Relaxed structures: InGa3N3Sb

Biaxial strain was applied to InGa3N3Sb in the (0001) plane. Positive strain is tensile. Indices refer to the conventional cell of the ordered crystal (P3m1). The atoms and the rest of the lattice relaxed, so that the only stress is the imposed one.

InGa3N3Sb (P3m1), unstable to distortion according to a learned potential, relaxed in rVV10 (VASP):
{"group": "P3m1", "cell": {"a": 3.246, "c": 14.619}, "sites": [["Ga", "1b", "1/3", "2/3", 0.0551], ["Ga", "1b", "1/3", "2/3", 0.4184], ["Ga", "1c", "2/3", "1/3", 0.2359], ["In", "1c", "2/3", "1/3", 0.8563], ["N", "1b", "1/3", "2/3", 0.1922], ["N", "1c", "2/3", "1/3", 0.012], ["N", "1c", "2/3", "1/3", 0.3727], ["Sb", "1b", "1/3", "2/3", 0.6075]]}

InGa3N3Sb (P3m1), -0.8% biaxial strain in the (0001) plane, relaxed in rVV10 (VASP):
{"group": "P3m1", "cell": {"a": 3.22, "c": 14.646}, "sites": [["Ga", "1b", "1/3", "2/3", 0.0551], ["Ga", "1b", "1/3", "2/3", 0.419], ["Ga", "1c", "2/3", "1/3", 0.2362], ["In", "1c", "2/3", "1/3", 0.8562], ["N", "1b", "1/3", "2/3", 0.1919], ["N", "1c", "2/3", "1/3", 0.0114], ["N", "1c", "2/3", "1/3", 0.3726], ["Sb", "1b", "1/3", "2/3", 0.6076]]}

InGa3N3Sb (P3m1), -1.6% biaxial strain in the (0001) plane, relaxed in rVV10 (VASP):
{"group": "P3m1", "cell": {"a": 3.194, "c": 14.678}, "sites": [["Ga", "1b", "1/3", "2/3", 0.0552], ["Ga", "1b", "1/3", "2/3", 0.4196], ["Ga", "1c", "2/3", "1/3", 0.2366], ["In", "1c", "2/3", "1/3", 0.8563], ["N", "1b", "1/3", "2/3", 0.1915], ["N", "1c", "2/3", "1/3", 0.0108], ["N", "1c", "2/3", "1/3", 0.3725], ["Sb", "1b", "1/3", "2/3", 0.6075]]}

InGa3N3Sb (P3m1), -2.4% biaxial strain in the (0001) plane, relaxed in rVV10 (VASP):
{"group": "P3m1", "cell": {"a": 3.168, "c": 14.71}, "sites": [["Ga", "1b", "1/3", "2/3", 0.0553], ["Ga", "1b", "1/3", "2/3", 0.4201], ["Ga", "1c", "2/3", "1/3", 0.2369], ["In", "1c", "2/3", "1/3", 0.8564], ["N", "1b", "1/3", "2/3", 0.1912], ["N", "1c", "2/3", "1/3", 0.0102], ["N", "1c", "2/3", "1/3", 0.3724], ["Sb", "1b", "1/3", "2/3", 0.6075]]}

InGa3N3Sb (P3m1), -2.4% biaxial strain in the (0001) plane, other dimensions held, relaxed in rVV10 (VASP):
{"group": "P3m1", "cell": {"a": 3.168, "c": 14.613}, "sites": [["Ga", "1b", "1/3", "2/3", 0.0545], ["Ga", "1b", "1/3", "2/3", 0.421], ["Ga", "1c", "2/3", "1/3", 0.2369], ["In", "1c", "2/3", "1/3", 0.8547], ["N", "1b", "1/3", "2/3", 0.1911], ["N", "1c", "2/3", "1/3", 0.0093], ["N", "1c", "2/3", "1/3", 0.3732], ["Sb", "1b", "1/3", "2/3", 0.6093]]}
